Monoclinic WAl3C2N2 from first principles

WAl3C2N2 was derived from WMo3C2N2 (P2/m; itself made from MoN by substitution) by replacing Mo by Al.

VASP relaxed the cell in PBE, with PBE PAW potentials (C, N, Al, W_sv), a 520 eV cutoff, Gaussian smearing of 0.1 eV. A copy was also relaxed with the machine-learned potential SevenNet-l3i5.

Computing times, on virtual CPUs of a shared server
Method | k-points | One run
PBE (VASP) | 8×14×7 | 2.8 min on 2 CPUs
SevenNet-l3i5 | n/a | 1.3 s on 1 CPU
One run is the wall time to compute the 8-atom cell from scratch, at fixed geometry with those k-points, plus any analysis of its bands, orbitals and charges, which differs between methods.

A machine-learned potential finds that this structure, once disturbed, distorts and gains at least 6 meV per atom. The density of states is a broadened average over interpolated bands, and can be 20% or more from the value at the Fermi level itself. The formation energy's elemental references include diamond-cubic C.

Monoclinic, P2/m (No. 10), with a = 5.135 Å, b = 2.907 Å, c = 5.193 Å, β = 90.4°
C 2m (0.256, 0, 0.676)
N 2n (0.234, 1/2, 0.173)
Al 1a (0, 0, 0), 1f (0, 1/2, 1/2), 1h (1/2, 1/2, 1/2)
W 1d (1/2, 0, 0)

Property | PBE | SevenNet-l3i5
Formation energy (eV/atom) | −0.175 | −0.154
Volume per atom (Å³) | 9.69 | 9.79
Bulk modulus (GPa) | n/a | 221
Density of states at E_F (states/eV per atom) | 0.24 | n/a

It has no band gap in PBE, and the states at the Fermi level are mainly W d and C p. Local-orbital LDA in the program SIESTA disagrees on the formation energy, giving −0.466 eV/atom.

At 0 K, SevenNet-l3i5 finds it unstable, with imaginary vibration at the zone centre (down to 186i cm⁻¹).